Relaxed structures: Sr2AlO4

In Sr2AlO4, every Al atom was replaced by Cu, Ga or In. Each began in the structure of Sr2AlO4, and the atoms and the lattice relaxed within its symmetry.

Sr2AlO4 (I4/mmm), relaxed in AM05 (VASP):
{"group": "I4/mmm", "cell": {"a": 3.785, "c": 12.488}, "sites": [["Al", "2a", 0, 0, 0], ["O", "4c", 0, 0.5, 0], ["O", "4e", 0, 0, 0.1559], ["Sr", "4e", 0, 0, 0.3566]]}

Sr2AlO4 (I4/mmm), relaxed in WC (SIESTA):
{"group": "I4/mmm", "cell": {"a": 3.773, "c": 12.491}, "sites": [["Al", "2a", 0, 0, 0], ["O", "4c", 0, 0.5, 0], ["O", "4e", 0, 0, 0.1568], ["Sr", "4e", 0, 0, 0.3559]]}

Sr2CuO4 (I4/mmm), relaxed in AM05 (VASP):
{"group": "I4/mmm", "cell": {"a": 3.856, "c": 12.21}, "sites": [["Cu", "2a", 0, 0, 0], ["O", "4c", 0, 0.5, 0], ["O", "4e", 0, 0, 0.1569], ["Sr", "4e", 0, 0, 0.3597]]}

Sr2GaO4 (I4/mmm), relaxed in AM05 (VASP):
{"group": "I4/mmm", "cell": {"a": 3.896, "c": 12.505}, "sites": [["Ga", "2a", 0, 0, 0], ["O", "4c", 0, 0.5, 0], ["O", "4e", 0, 0, 0.161], ["Sr", "4e", 0, 0, 0.358]]}

Sr2InO4 (I4/mmm), unstable to distortion according to a learned potential, relaxed in PBEsol (our DFT code):
{"group": "I4/mmm", "cell": {"a": 4.115, "c": 12.562}, "sites": [["In", "2a", 0, 0, 0], ["O", "4c", 0, 0.5, 0], ["O", "4e", 0, 0, 0.1701], ["Sr", "4e", 0, 0, 0.3578]]}

Sr2InO4 (I4/mmm), unstable to distortion according to a learned potential, relaxed in AM05 (VASP):
{"group": "I4/mmm", "cell": {"a": 4.134, "c": 12.611}, "sites": [["In", "2a", 0, 0, 0], ["O", "4c", 0, 0.5, 0], ["O", "4e", 0, 0, 0.1698], ["Sr", "4e", 0, 0, 0.3581]]}

Sr2InO4 (I4/mmm), unstable to distortion according to a learned potential, relaxed in HSE06 (our DFT code):
{"group": "I4/mmm", "cell": {"a": 4.117, "c": 12.607}, "sites": [["In", "2a", 0, 0, 0], ["O", "4c", 0, 0.5, 0], ["O", "4e", 0, 0, 0.1682], ["Sr", "4e", 0, 0, 0.3571]]}

Sr2InO4 (I4/mmm), unstable to distortion according to a learned potential, relaxed in WC (SIESTA):
{"group": "I4/mmm", "cell": {"a": 4.134, "c": 12.63}, "sites": [["In", "2a", 0, 0, 0], ["O", "4c", 0, 0.5, 0], ["O", "4e", 0, 0, 0.1709], ["Sr", "4e", 0, 0, 0.3586]]}

Sr2GaO4 (I4/mmm), held on the lattice of Sr2AlO4, relaxed in AM05 (VASP):
{"group": "I4/mmm", "cell": {"a": 3.786, "c": 12.487}, "sites": [["Ga", "2a", 0, 0, 0], ["O", "4c", 0, 0.5, 0], ["O", "4e", 0, 0, 0.1626], ["Sr", "4e", 0, 0, 0.3561]]}
